Crystal record: ScNbSi4 (Amm2)

The starting structure is that of TiSi2 (Cmcm), with Ti replaced by equal parts of Sc and Nb in one ordered arrangement.

Method
VASP relaxed the cell in PBE, with PBE PAW potentials (Si, Sc_sv, Nb_sv), a 450 eV cutoff, Gaussian smearing of 0.1 eV. A copy was also relaxed with the machine-learned potential SevenNet-l3i5.

Computing times, on virtual CPUs of a shared server
Method | k-points | One run
PBE (VASP) | 10×10×10 | 3.6 min on 1 CPU
SevenNet-l3i5 | n/a | under 1 s on 1 CPU
One run is the wall time to compute the 6-atom cell from scratch, at fixed geometry with those k-points, plus any analysis of its bands, orbitals and charges, which differs between methods.

The density of states is a broadened average over interpolated bands, and can be 20% or more from the value at the Fermi level itself. The orbitals' densities at the program's own Fermi level add up to more than the PBE density of states. Two such values in three are over 10% too low, and some by half.

Structure
The crystal is orthorhombic (Amm2). Its primitive cell in extended XYZ format, in Å:
6
Lattice="0 -3.6379 0 3.6282 0 0 0 1.819 7.1767" pbc="T T T"
Si 1.814 0 6.356
Si 0 -1.819 0.746
Si 1.814 -1.819 3.632
Si 0 0 3.63
Sc 1.814 0 1.496
Nb 0 -1.819 5.67

Stability
At 0 K, SevenNet-l3i5 finds no imaginary vibration in a supercell of 24 atoms.

Properties
Property | Method and value
Formation energy (eV/atom) | PBE gives −0.501, SevenNet-l3i5 gives −0.536
Volume per atom (Å³) | PBE gives 15.79, SevenNet-l3i5 gives 15.86
Bulk modulus (GPa) | SevenNet-l3i5 gives 136
Density of states at E_F (states/eV per atom) | PBE gives 0.20

It has no band gap in PBE, and the states at the Fermi level are mainly Nb d, Sc d and Si p.